Relaxed structures: Ni6GaAl

In Ni6GaAl at 1.5 GPa, every Ni atom was replaced by Co, Pd or Pt. Each began in the structure of Ni6GaAl, and the atoms and the lattice relaxed at 1.5 GPa within its symmetry.

Co6GaAl (P4/mmm), at 1.5 GPa, spin-polarized, relaxed in PBEsol (VASP):
{"group": "P4/mmm", "cell": {"a": 3.518, "c": 7.059}, "sites": [["Al", "1a", 0, 0, 0], ["Co", "1c", 0.5, 0.5, 0], ["Co", "1d", 0.5, 0.5, 0.5], ["Co", "4i", 0, 0.5, 0.25], ["Ga", "1b", 0, 0, 0.5]]}

Pd6GaAl (P4/mmm), at 1.5 GPa, relaxed in PBEsol (VASP):
{"group": "P4/mmm", "cell": {"a": 3.841, "c": 7.701}, "sites": [["Al", "1a", 0, 0, 0], ["Ga", "1b", 0, 0, 0.5], ["Pd", "1c", 0.5, 0.5, 0], ["Pd", "1d", 0.5, 0.5, 0.5], ["Pd", "4i", 0, 0.5, 0.2484]]}

Pt6GaAl (P4/mmm), at 1.5 GPa, relaxed in PBEsol (VASP):
{"group": "P4/mmm", "cell": {"a": 3.874, "c": 7.745}, "sites": [["Al", "1a", 0, 0, 0], ["Ga", "1b", 0, 0, 0.5], ["Pt", "1c", 0.5, 0.5, 0], ["Pt", "1d", 0.5, 0.5, 0.5], ["Pt", "4i", 0, 0.5, 0.2471]]}
